Relaxed structures: Ag3AlS4

The Al and Ag atoms of Ag3AlS4 were arranged in different patterns on the sites that they share. All patterns used one cell of 16 atoms with 8 of these sites, and the atoms and the lattice relaxed.

Ag3AlS4 (Fmm2), relaxed in r2SCAN (VASP):
{"group": "Fmm2", "cell": {"a": 7.908, "b": 7.916, "c": 11.227}, "sites": [["Ag", "4a", 0, 0, 0.9998], ["Ag", "8b", 0.25, 0.25, 0.25], ["Al", "4a", 0, 0, 0.5003], ["S", "8c", 0, 0.2323, 0.6158], ["S", "8d", 0.2319, 0, 0.3842]]}

Ag3AlS4 (Fmm2), relaxed in PBEsol (VASP):
{"group": "Fmm2", "cell": {"a": 7.813, "b": 7.823, "c": 11.154}, "sites": [["Ag", "4a", 0, 0, 0.9999], ["Ag", "8b", 0.25, 0.25, 0.2501], ["Al", "4a", 0, 0, 0.5002], ["S", "8c", 0, 0.2355, 0.6174], ["S", "8d", 0.235, 0, 0.3825]]}

Ag3AlS4 (Pmm2), relaxed in r2SCAN (VASP):
{"group": "Pmm2", "cell": {"a": 3.744, "b": 7.721, "c": 6.022}, "sites": [["Ag", "1b", 0, 0.5, 0.0233], ["Ag", "2h", 0.5, 0.2287, 0.4954], ["Al", "1a", 0, 0, 0.9736], ["S", "1c", 0.5, 0, 0.1965], ["S", "1d", 0.5, 0.5, 0.2769], ["S", "2g", 0, 0.2407, 0.7695]]}

Ag3AlS4 (Pmm2), relaxed in PBEsol (VASP):
{"group": "Pmm2", "cell": {"a": 3.752, "b": 7.566, "c": 5.933}, "sites": [["Ag", "1b", 0, 0.5, 0.0304], ["Ag", "2h", 0.5, 0.2232, 0.4971], ["Al", "1a", 0, 0, 0.9688], ["S", "1c", 0.5, 0, 0.1959], ["S", "1d", 0.5, 0.5, 0.2807], ["S", "2g", 0, 0.2475, 0.765]]}

Ag3AlS4 (Amm2), relaxed in r2SCAN (VASP):
{"group": "Amm2", "cell": {"a": 3.838, "b": 7.874, "c": 11.616}, "sites": [["Ag", "2a", 0, 0, 0.0008], ["Ag", "4e", 0.5, 0.2439, 0.2506], ["Al", "2a", 0, 0, 0.4956], ["S", "2b", 0.5, 0, 0.1233], ["S", "2b", 0.5, 0, 0.6085], ["S", "4d", 0, 0.2354, 0.3853]]}

Ag3AlS4 (Amm2), relaxed in PBEsol (VASP):
{"group": "Amm2", "cell": {"a": 3.833, "b": 7.797, "c": 11.41}, "sites": [["Ag", "2a", 0, 0, 0.0018], ["Ag", "4e", 0.5, 0.2451, 0.2507], ["Al", "2a", 0, 0, 0.4954], ["S", "2b", 0.5, 0, 0.1237], ["S", "2b", 0.5, 0, 0.6113], ["S", "4d", 0, 0.2388, 0.3832]]}

Ag3AlS4 (Pc), relaxed in PBEsol (VASP):
{"group": "Pc", "cell": {"a": 6.81, "b": 7.882, "c": 6.73, "beta": 109.34}, "sites": [["Ag", "2a", 0.0036, 0.1282, 0.0085], ["Ag", "2a", 0.0054, 0.3791, 0.4914], ["Ag", "2a", 0.4975, 0.1293, 0.5076], ["Al", "2a", 0.4953, 0.3775, 0.99], ["S", "2a", 0.123, 0.1206, 0.3821], ["S", "2a", 0.143, 0.3708, 0.8737], ["S", "2a", 0.6114, 0.3916, 0.3525], ["S", "2a", 0.6207, 0.1386, 0.8942]]}
